NiIn4 (Ccce)

The starting structure is that of AuSn4 (Aea2), with Au replaced by Ni and Sn replaced by In.

How was it computed?
Structure relaxed by PBEsol in a DFT program. Relaxed separately: the machine-learned potential PET-OMat-S.

Computing times, on virtual CPUs of a shared Intel Xeon (Granite Rapids) server
Method | k-points | One run
PBEsol | 6×6×6 | 75 s on 2 CPUs
r2SCAN | 6×6×6 | 3.7 min on 1 CPU
PET-OMat-S | n/a | under 1 s on 1 CPU
One run is the wall time to compute the 10-atom cell from scratch, at fixed geometry with those k-points, plus any analysis of its bands, orbitals and charges, which differs between methods.

The density of states is a broadened average over interpolated bands, and can be 20% or more from the value at the Fermi level itself. PBEsol: This metal's shear constants change too much with the k-mesh or smearing to give. The properties listed below are for a state with no moment on Ni.

Where are the atoms?
The crystal is orthorhombic, Ccce (No. 68, origin choice 1), with a = 6.102 Å, b = 11.845 Å, c = 6.068 Å. Its sites are Ni 4a (0, 0, 0); In 16i (0.297, 0.1267, 0.201).

What does the calculation predict?
Method | Formation energy (eV/atom) | Volume per atom (Å³) | Density of states at E_F (states/eV per atom) | Highest phonon at Γ (cm⁻¹)
PBEsol | −0.054 | 21.93 | 0.50 | 193
PET-OMat-S | −0.046 | 23.32 | n/a | 180

It has no band gap in PBEsol.

What is known of its stability?
At 0 K, PET-OMat-S finds almost no stiffness against one strain.